Relaxed structures: SnPb3S2Se2

In a sheet of SnPb3S2Se2, a fraction x of the S atoms was replaced by Te. Every composition used one cell of 8 atoms with 2 of these sites, and the atoms and the in-plane lattice relaxed.

A sheet of SnPb3TeSSe2, relaxed in PBE:
8
Lattice="4.4028 0 0 0 8.8314 0 0 0 15.9079" pbc="T T F"
Te 1.907 6.617 6.253
Pb 4.109 4.314 6.583
Sn 4.109 0.246 6.653
S 1.907 2.085 6.775
Pb 1.907 6.651 9.269
Se 4.109 4.381 9.415
Se 4.109 8.781 9.369
Pb 1.907 2.251 9.453

A sheet of SnPb3Te2Se2, relaxed in PBE:
8
Lattice="4.5459 0 0 0 9.0136 0 0 0 15.9752" pbc="T T F"
Te 2.029 2.208 6.406
Te 2.029 6.805 6.406
Sn 4.239 0 6.72
Pb 4.244 4.507 6.696
Pb 1.833 2.263 9.417
Pb 1.833 6.751 9.417
Se 4.318 0 9.451
Se 4.323 4.507 9.529
